Relaxed structures: HgSe

In HgSe, every Hg atom was replaced by Mg, Zn or Cd. Each began in the structure of HgSe, and the atoms and the lattice relaxed within its symmetry.

HgSe (P3221), relaxed in LDA (VASP):
{"group": "P3_221", "cell": {"a": 4.184, "c": 9.614}, "sites": [["Hg", "3a", 0, 0.341, "1/3"], ["Se", "3b", 0, 0.4594, "5/6"]]}

HgSe (P3221), relaxed in vdW-DF3-opt1 (Quantum ESPRESSO):
{"group": "P3_221", "cell": {"a": 4.286, "c": 9.757}, "sites": [["Hg", "3a", 0, 0.3165, "1/3"], ["Se", "3b", 0, 0.4743, "5/6"]]}

MgSe (Fm-3m), relaxed in r2SCAN+D3(BJ) (our DFT code):
{"group": "Fm-3m", "cell": {"a": 5.435}, "sites": [["Mg", "4b", 0, 0, 0.5], ["Se", "4a", 0, 0, 0]]}

MgSe (Fm-3m), relaxed in rVV10 (our DFT code):
{"group": "Fm-3m", "cell": {"a": 5.531}, "sites": [["Mg", "4b", 0, 0, 0.5], ["Se", "4a", 0, 0, 0]]}

MgSe (started in Fm-3m), relaxed in HSE06+D3 (VASP):
{"group": "R-3m", "cell": {"a": 3.834, "c": 9.389}, "sites": [["Mg", "3a", 0, 0, 0], ["Se", "3b", 0, 0, 0.5]]}

ZnSe (P6222), relaxed in r2SCAN+D3(BJ) (our DFT code):
{"group": "P6_222", "cell": {"a": 3.938, "c": 9.041}, "sites": [["Se", "3c", 0, 0.5, "2/3"], ["Zn", "3d", 0, 0.5, "1/6"]]}

ZnSe (P6222), relaxed in rVV10 (our DFT code):
{"group": "P6_222", "cell": {"a": 4.036, "c": 9.211}, "sites": [["Se", "3c", 0, 0.5, "2/3"], ["Zn", "3d", 0, 0.5, "1/6"]]}

ZnSe (P6222), relaxed in vdW-DF3-opt1 (Quantum ESPRESSO):
{"group": "P6_222", "cell": {"a": 3.952, "c": 9.012}, "sites": [["Se", "3c", 0, 0.5, "2/3"], ["Zn", "3d", 0, 0.5, "1/6"]]}

ZnSe (P6222), relaxed in HSE06+D3 (VASP):
{"group": "P6_222", "cell": {"a": 3.964, "c": 9.05}, "sites": [["Se", "3c", 0, 0.5, "2/3"], ["Zn", "3d", 0, 0.5, "1/6"]]}

ZnSe (P6222), relaxed in LDA (SIESTA):
{"group": "P6_222", "cell": {"a": 3.87, "c": 9.008}, "sites": [["Se", "3c", 0, 0.5, "2/3"], ["Zn", "3d", 0, 0.5, "1/6"]]}

CdSe (P3221), relaxed in r2SCAN+D3(BJ) (our DFT code):
{"group": "P3_221", "cell": {"a": 4.13, "c": 9.859}, "sites": [["Cd", "3a", 0, 0.3964, "1/3"], ["Se", "3b", 0, 0.4423, "5/6"]]}

CdSe (P3221), relaxed in rVV10 (our DFT code):
{"group": "P3_221", "cell": {"a": 4.24, "c": 10.004}, "sites": [["Cd", "3a", 0, 0.4003, "1/3"], ["Se", "3b", 0, 0.4513, "5/6"]]}

CdSe (P3221), relaxed in LDA (VASP):
{"group": "P3_221", "cell": {"a": 4.102, "c": 9.667}, "sites": [["Cd", "3a", 0, 0.404, "1/3"], ["Se", "3b", 0, 0.4463, "5/6"]]}

CdSe (P3221), relaxed in vdW-DF3-opt1 (Quantum ESPRESSO):
{"group": "P3_221", "cell": {"a": 4.156, "c": 9.823}, "sites": [["Cd", "3a", 0, 0.3954, "1/3"], ["Se", "3b", 0, 0.4452, "5/6"]]}

CdSe (P3221), held on the lattice of HgSe, relaxed in r2SCAN+D3(BJ) (our DFT code):
{"group": "P3_221", "cell": {"a": 4.317, "c": 9.808}, "sites": [["Cd", "3a", 0, 0.489, "1/3"], ["Se", "3b", 0, 0.4956, "5/6"]]}

CdSe (P3221), held on the lattice of HgSe, relaxed in rVV10 (our DFT code):
{"group": "P3_221", "cell": {"a": 4.375, "c": 9.975}, "sites": [["Cd", "3a", 0, 0.4844, "1/3"], ["Se", "3b", 0, 0.493, "5/6"]]}

CdSe (P3221), held on the lattice of HgSe, relaxed in vdW-DF3-opt1 (Quantum ESPRESSO):
{"group": "P3_221", "cell": {"a": 4.286, "c": 9.76}, "sites": [["Cd", "3a", 0, 0.4822, "1/3"], ["Se", "3b", 0, 0.4914, "5/6"]]}
